Relaxed structures: Y2TaNbSi2

In Y2TaNbSi2, every Ta atom was replaced by Ti, Mo or Hf. Each began in the structure of Y2TaNbSi2, and the atoms and the lattice relaxed within its symmetry.

Y2TaNbSi2 (P-4m2), relaxed in optB88-vdW (VASP):
{"group": "P-4m2", "cell": {"a": 4.011, "c": 7.724}, "sites": [["Nb", "1b", 0.5, 0.5, 0], ["Si", "2g", 0, 0.5, 0.7573], ["Ta", "1a", 0, 0, 0], ["Y", "2g", 0, 0.5, 0.3525]]}

Y2TaNbSi2 (P-4m2), relaxed in r2SCAN+D3(BJ)-ATM (our DFT code):
{"group": "P-4m2", "cell": {"a": 3.996, "c": 7.712}, "sites": [["Nb", "1b", 0.5, 0.5, 0], ["Si", "2g", 0, 0.5, 0.7608], ["Ta", "1a", 0, 0, 0], ["Y", "2g", 0, 0.5, 0.3517]]}

Y2TaNbSi2 (P-4m2), relaxed in OFR2 (VASP):
{"group": "P-4m2", "cell": {"a": 3.984, "c": 7.688}, "sites": [["Nb", "1b", 0.5, 0.5, 0], ["Si", "2g", 0, 0.5, 0.76], ["Ta", "1a", 0, 0, 0], ["Y", "2g", 0, 0.5, 0.3515]]}

Y2TiNbSi2 (P-4m2), spin-polarized, relaxed in optB88-vdW (VASP):
{"group": "P-4m2", "cell": {"a": 4.021, "c": 7.644}, "sites": [["Nb", "1b", 0.5, 0.5, 0], ["Si", "2g", 0, 0.5, 0.7578], ["Ti", "1a", 0, 0, 0], ["Y", "2g", 0, 0.5, 0.3464]]}

Y2TiNbSi2 (P-4m2), spin-polarized, relaxed in r2SCAN+D3(BJ)-ATM (our DFT code):
{"group": "P-4m2", "cell": {"a": 3.988, "c": 7.712}, "sites": [["Nb", "1b", 0.5, 0.5, 0], ["Si", "2g", 0, 0.5, 0.7632], ["Ti", "1a", 0, 0, 0], ["Y", "2g", 0, 0.5, 0.3487]]}

Y2MoNbSi2 (P-4m2), spin-polarized, relaxed in PBEsol (our DFT code):
{"group": "P-4m2", "cell": {"a": 3.902, "c": 7.68}, "sites": [["Mo", "1a", 0, 0, 0], ["Nb", "1b", 0.5, 0.5, 0], ["Si", "2g", 0, 0.5, 0.7645], ["Y", "2g", 0, 0.5, 0.3553]]}

Y2MoNbSi2 (P-4m2), spin-polarized, relaxed in optB88-vdW (VASP) (doubtful):
{"group": "P-4m2", "cell": {"a": 3.946, "c": 7.725}, "sites": [["Mo", "1a", 0, 0, 0], ["Nb", "1b", 0.5, 0.5, 0], ["Si", "2g", 0, 0.5, 0.7622], ["Y", "2g", 0, 0.5, 0.3555]]}

Y2MoNbSi2 (P-4m2), spin-polarized, relaxed in r2SCAN+D3(BJ)-ATM (our DFT code):
{"group": "P-4m2", "cell": {"a": 3.927, "c": 7.74}, "sites": [["Mo", "1a", 0, 0, 0], ["Nb", "1b", 0.5, 0.5, 0], ["Si", "2g", 0, 0.5, 0.7673], ["Y", "2g", 0, 0.5, 0.3554]]}

Y2MoNbSi2 (P-4m2), spin-polarized, relaxed in OFR2 (VASP) (doubtful):
{"group": "P-4m2", "cell": {"a": 3.925, "c": 7.699}, "sites": [["Mo", "1a", 0, 0, 0], ["Nb", "1b", 0.5, 0.5, 0], ["Si", "2g", 0, 0.5, 0.7663], ["Y", "2g", 0, 0.5, 0.3545]]}

Y2HfNbSi2 (P-4m2), relaxed in PBEsol (our DFT code):
{"group": "P-4m2", "cell": {"a": 4.049, "c": 7.678}, "sites": [["Hf", "1a", 0, 0, 0], ["Nb", "1b", 0.5, 0.5, 0], ["Si", "2g", 0, 0.5, 0.7527], ["Y", "2g", 0, 0.5, 0.3495]]}

Y2HfNbSi2 (P-4m2), relaxed in optB88-vdW (VASP):
{"group": "P-4m2", "cell": {"a": 4.092, "c": 7.727}, "sites": [["Hf", "1a", 0, 0, 0], ["Nb", "1b", 0.5, 0.5, 0], ["Si", "2g", 0, 0.5, 0.7495], ["Y", "2g", 0, 0.5, 0.3486]]}

Y2HfNbSi2 (P-4m2), relaxed in r2SCAN+D3(BJ)-ATM (our DFT code):
{"group": "P-4m2", "cell": {"a": 4.085, "c": 7.704}, "sites": [["Hf", "1a", 0, 0, 0], ["Nb", "1b", 0.5, 0.5, 0], ["Si", "2g", 0, 0.5, 0.7528], ["Y", "2g", 0, 0.5, 0.3478]]}

Y2HfNbSi2 (P-4m2), relaxed in OFR2 (VASP):
{"group": "P-4m2", "cell": {"a": 4.068, "c": 7.679}, "sites": [["Hf", "1a", 0, 0, 0], ["Nb", "1b", 0.5, 0.5, 0], ["Si", "2g", 0, 0.5, 0.7522], ["Y", "2g", 0, 0.5, 0.3475]]}

Y2HfNbSi2 (P-4m2), held on the lattice of Y2TaNbSi2, relaxed in r2SCAN (our DFT code):
{"group": "P-4m2", "cell": {"a": 4.01, "c": 7.74}, "sites": [["Hf", "1a", 0, 0, 0], ["Nb", "1b", 0.5, 0.5, 0], ["Si", "2g", 0, 0.5, 0.7519], ["Y", "2g", 0, 0.5, 0.3499]]}

Y2HfNbSi2 (P-4m2), held on the lattice of Y2TaNbSi2, relaxed in PBEsol (our DFT code):
{"group": "P-4m2", "cell": {"a": 3.966, "c": 7.686}, "sites": [["Hf", "1a", 0, 0, 0], ["Nb", "1b", 0.5, 0.5, 0], ["Si", "2g", 0, 0.5, 0.751], ["Y", "2g", 0, 0.5, 0.3525]]}

Y2HfNbSi2 (P-4m2), held on the lattice of Y2TaNbSi2, relaxed in optB88-vdW (VASP):
{"group": "P-4m2", "cell": {"a": 4.012, "c": 7.724}, "sites": [["Hf", "1a", 0, 0, 0], ["Nb", "1b", 0.5, 0.5, 0], ["Si", "2g", 0, 0.5, 0.7479], ["Y", "2g", 0, 0.5, 0.3515]]}

Y2HfNbSi2 (P-4m2), held on the lattice of Y2TaNbSi2, relaxed in r2SCAN+D3(BJ)-ATM (our DFT code):
{"group": "P-4m2", "cell": {"a": 3.996, "c": 7.712}, "sites": [["Hf", "1a", 0, 0, 0], ["Nb", "1b", 0.5, 0.5, 0], ["Si", "2g", 0, 0.5, 0.7514], ["Y", "2g", 0, 0.5, 0.3507]]}

Y2HfNbSi2 (P-4m2), held on the lattice of Y2TaNbSi2, relaxed in OFR2 (VASP):
{"group": "P-4m2", "cell": {"a": 3.984, "c": 7.688}, "sites": [["Hf", "1a", 0, 0, 0], ["Nb", "1b", 0.5, 0.5, 0], ["Si", "2g", 0, 0.5, 0.7507], ["Y", "2g", 0, 0.5, 0.3504]]}
